Relaxed structures: Ge2TiSiO8

In Ge2TiSiO8, every Ti atom was replaced by Sn or Hf. Each began in the structure of Ge2TiSiO8, and the atoms and the lattice relaxed within its symmetry.

Ge2TiSiO8 (Pmmm), relaxed in r2SCAN (VASP):
{"group": "Pmmm", "cell": {"a": 2.835, "b": 6.231, "c": 6.288}, "sites": [["Ge", "1a", 0, 0, 0], ["Ge", "1f", 0.5, 0.5, 0], ["O", "2m", 0, 0.3058, 0], ["O", "2n", 0, 0.2103, 0.5], ["O", "2s", 0.5, 0, 0.1911], ["O", "2t", 0.5, 0.5, 0.3151], ["Si", "1g", 0, 0.5, 0.5], ["Ti", "1d", 0.5, 0, 0.5]]}

Ge2TiSiO8 (Pmmm), relaxed in vdW-DF3-opt2 (Quantum ESPRESSO):
{"group": "Pmmm", "cell": {"a": 2.849, "b": 6.274, "c": 6.326}, "sites": [["Ge", "1a", 0, 0, 0], ["Ge", "1f", 0.5, 0.5, 0], ["O", "2m", 0, 0.306, 0], ["O", "2n", 0, 0.2091, 0.5], ["O", "2s", 0.5, 0, 0.1918], ["O", "2t", 0.5, 0.5, 0.3157], ["Si", "1g", 0, 0.5, 0.5], ["Ti", "1d", 0.5, 0, 0.5]]}

Ge2TiSiO8 (Pmmm), relaxed in LDA (SIESTA):
{"group": "Pmmm", "cell": {"a": 2.837, "b": 6.204, "c": 6.261}, "sites": [["Ge", "1a", 0, 0, 0], ["Ge", "1f", 0.5, 0.5, 0], ["O", "2m", 0, 0.3056, 0], ["O", "2n", 0, 0.2087, 0.5], ["O", "2s", 0.5, 0, 0.1929], ["O", "2t", 0.5, 0.5, 0.3159], ["Si", "1g", 0, 0.5, 0.5], ["Ti", "1d", 0.5, 0, 0.5]]}

Ge2SnSiO8 (Pmmm), relaxed in r2SCAN (VASP):
{"group": "Pmmm", "cell": {"a": 2.916, "b": 6.25, "c": 6.361}, "sites": [["Ge", "1a", 0, 0, 0], ["Ge", "1f", 0.5, 0.5, 0], ["O", "2m", 0, 0.3063, 0], ["O", "2n", 0, 0.2199, 0.5], ["O", "2s", 0.5, 0, 0.184], ["O", "2t", 0.5, 0.5, 0.3147], ["Si", "1g", 0, 0.5, 0.5], ["Sn", "1d", 0.5, 0, 0.5]]}

Ge2HfSiO8 (Pmmm), relaxed in r2SCAN (VASP):
{"group": "Pmmm", "cell": {"a": 2.914, "b": 6.285, "c": 6.413}, "sites": [["Ge", "1a", 0, 0, 0], ["Ge", "1f", 0.5, 0.5, 0], ["Hf", "1d", 0.5, 0, 0.5], ["O", "2m", 0, 0.3065, 0], ["O", "2n", 0, 0.2214, 0.5], ["O", "2s", 0.5, 0, 0.1838], ["O", "2t", 0.5, 0.5, 0.3144], ["Si", "1g", 0, 0.5, 0.5]]}

Ge2HfSiO8 (Pmmm), relaxed in PBEsol (GPAW):
{"group": "Pmmm", "cell": {"a": 2.926, "b": 6.328, "c": 6.446}, "sites": [["Ge", "1a", 0, 0, 0], ["Ge", "1f", 0.5, 0.5, 0], ["Hf", "1d", 0.5, 0, 0.5], ["O", "2m", 0, 0.3066, 0], ["O", "2n", 0, 0.2211, 0.5], ["O", "2s", 0.5, 0, 0.1837], ["O", "2t", 0.5, 0.5, 0.3146], ["Si", "1g", 0, 0.5, 0.5]]}

Ge2HfSiO8 (Pmmm), relaxed in vdW-DF3-opt2 (Quantum ESPRESSO):
{"group": "Pmmm", "cell": {"a": 2.936, "b": 6.331, "c": 6.458}, "sites": [["Ge", "1a", 0, 0, 0], ["Ge", "1f", 0.5, 0.5, 0], ["Hf", "1d", 0.5, 0, 0.5], ["O", "2m", 0, 0.3066, 0], ["O", "2n", 0, 0.2209, 0.5], ["O", "2s", 0.5, 0, 0.184], ["O", "2t", 0.5, 0.5, 0.3152], ["Si", "1g", 0, 0.5, 0.5]]}

Ge2HfSiO8 (Pmmm), relaxed in LDA (SIESTA):
{"group": "Pmmm", "cell": {"a": 2.918, "b": 6.261, "c": 6.393}, "sites": [["Ge", "1a", 0, 0, 0], ["Ge", "1f", 0.5, 0.5, 0], ["Hf", "1d", 0.5, 0, 0.5], ["O", "2m", 0, 0.3063, 0], ["O", "2n", 0, 0.2199, 0.5], ["O", "2s", 0.5, 0, 0.1851], ["O", "2t", 0.5, 0.5, 0.3156], ["Si", "1g", 0, 0.5, 0.5]]}

Ge2HfSiO8 (Pmmm), held on the lattice of Ge2TiSiO8, relaxed in r2SCAN (VASP):
{"group": "Pmmm", "cell": {"a": 2.835, "b": 6.231, "c": 6.288}, "sites": [["Ge", "1a", 0, 0, 0], ["Ge", "1f", 0.5, 0.5, 0], ["Hf", "1d", 0.5, 0, 0.5], ["O", "2m", 0, 0.305, 0], ["O", "2n", 0, 0.2236, 0.5], ["O", "2s", 0.5, 0, 0.1845], ["O", "2t", 0.5, 0.5, 0.3126], ["Si", "1g", 0, 0.5, 0.5]]}

Ge2HfSiO8 (Pmmm), held on the lattice of Ge2TiSiO8, relaxed in PBEsol (GPAW):
{"group": "Pmmm", "cell": {"a": 2.843, "b": 6.261, "c": 6.309}, "sites": [["Ge", "1a", 0, 0, 0], ["Ge", "1f", 0.5, 0.5, 0], ["Hf", "1d", 0.5, 0, 0.5], ["O", "2m", 0, 0.3049, 0], ["O", "2n", 0, 0.2237, 0.5], ["O", "2s", 0.5, 0, 0.1846], ["O", "2t", 0.5, 0.5, 0.3125], ["Si", "1g", 0, 0.5, 0.5]]}
